Trigonal PtNiCu2 from first principles

The starting structure is that of Cu (Fm-3m), with 1/4 of the Cu replaced by Pt and 1/4 of the Cu replaced by Ni in one ordered arrangement.

Method
Structure relaxed by PBEsol in the program VASP. Relaxed separately: the machine-learned potential MACE-MPA-0.

Computing times, on virtual CPUs of a shared server
Method | k-points | One run
PBEsol (VASP) | 17×17×17 | 2.6 min on 8 CPUs
MACE-MPA-0 | n/a | under 1 s on 1 CPU
One run is the wall time to compute the 4-atom cell from scratch, at fixed geometry with those k-points, plus any analysis of its bands, orbitals and charges, which differs between methods.

The density of states is a broadened average over interpolated bands, and can be 20% or more from the value at the Fermi level itself. The Fermi velocity is from interpolated bands, which at times puts it 10 to 20% too low. The spins were started parallel, and another order may lie lower. The k-mesh alone can make changes of about 3% in the density of states, so its trend here is hardly resolved.

Properties
Property | Method and value
Formation energy (eV/atom) | PBEsol gives −0.011, MACE-MPA-0 gives −0.030
Spin moment per atom (μB) | PBEsol gives 0.09
Volume per atom (Å³) | PBEsol gives 12.29, MACE-MPA-0 gives 12.93
Bulk modulus (GPa) | MACE-MPA-0 gives 177
Density of states at E_F (states/eV per atom) | PBEsol gives 0.87
Mean Fermi velocity (10⁵ m/s) | PBEsol gives 3.6

It has no band gap in PBEsol.

Stability
At 0 K, MACE-MPA-0 finds no imaginary vibration in a supercell of 64 atoms.

Structure
data_PtNiCu2
_symmetry_space_group_name_H-M 'R3m'
_symmetry_Int_Tables_number 160
_cell_length_a 2.622
_cell_length_b 2.622
_cell_length_c 24.768
_cell_angle_alpha 90
_cell_angle_beta 90
_cell_angle_gamma 120
loop_
_atom_site_label
_atom_site_fract_x
_atom_site_fract_y
_atom_site_fract_z
Ni1 0 0 0.7461
Cu1 0 0 0.0009
Cu2 0 0 0.2539
Pt1 0 0 0.4992